Computed properties of CaBi2S4 (I422)

This crystal was modelled from CaIn2S4 (I422; itself made from CaIn2Te4 by substitution) by replacing In by Bi.

We optimised the atoms and lattice with plane-wave r2SCAN in VASP, keeping the symmetry. We then ran G0W0@HSE06 (VASP) on the result. For comparison we relaxed it with PBEsol (VASP).

Computing times, on virtual CPUs of a shared AMD EPYC server
Method | k-points | One run
r2SCAN (VASP) | 7×7×7 | not given
r2SCAN (GPAW) | 7×7×7 | 4.2 min on 6 CPUs
PBEsol (VASP) | 7×7×7 | not given
MS2 (VASP) | 7×7×7 | not given
PBEsol0 (VASP) | 4×4×4 | not given
HSE06 (VASP) | 4×4×4 | not given
G0W0@HSE06 (VASP) | 3×3×3 | not given
evGW0@r2SCAN (VASP) | 3×3×3 | not given
One run is the wall time to compute the 7-atom cell from scratch, at fixed geometry with those k-points, plus any analysis of its bands, orbitals and charges, which differs between methods.

A machine-learned potential finds that this structure, once disturbed, distorts and gains at least 191 meV per atom. The G0W0@HSE06 k-mesh misses a band edge, which was reached by a step of 0.28 eV along the r2SCAN bands. Spin-orbit coupling is left out of the properties listed below, though the crystal holds Bi. The formation energy's elemental references include the S8 molecule.

data_CaBi2S4
_symmetry_space_group_name_H-M 'I422'
_symmetry_Int_Tables_number 97
_cell_length_a 7.244
_cell_length_b 7.244
_cell_length_c 6.999
_cell_angle_alpha 90
_cell_angle_beta 90
_cell_angle_gamma 90
loop_
_atom_site_label
_atom_site_fract_x
_atom_site_fract_y
_atom_site_fract_z
S1 0.2952 0.2048 0.25
Ca1 0 0 0.5
Bi1 0 0.5 0

Property | r2SCAN | G0W0@HSE06 | PBEsol
Band gap (eV) | 0.67 | 1.02 | 0.26
Formation energy (eV/atom) | −0.675 | n/a | −0.609
Volume per atom (Å³) | 26.24 | n/a | 24.70
Harmonic-mean electron mass (m_e) | 0.359 | n/a | n/a

In r2SCAN the gap is indirect; the valence edge is mainly S p; the conduction edge is mainly Bi p and S p. The self-consistent evGW0@r2SCAN in the program VASP gives a band gap of 0.98 eV. The hybrid PBEsol0 in the program VASP disagrees on the band gap, giving 1.53 eV.

At 0 K, the machine-learned potential MACE-MPA-0 finds it unstable against strain.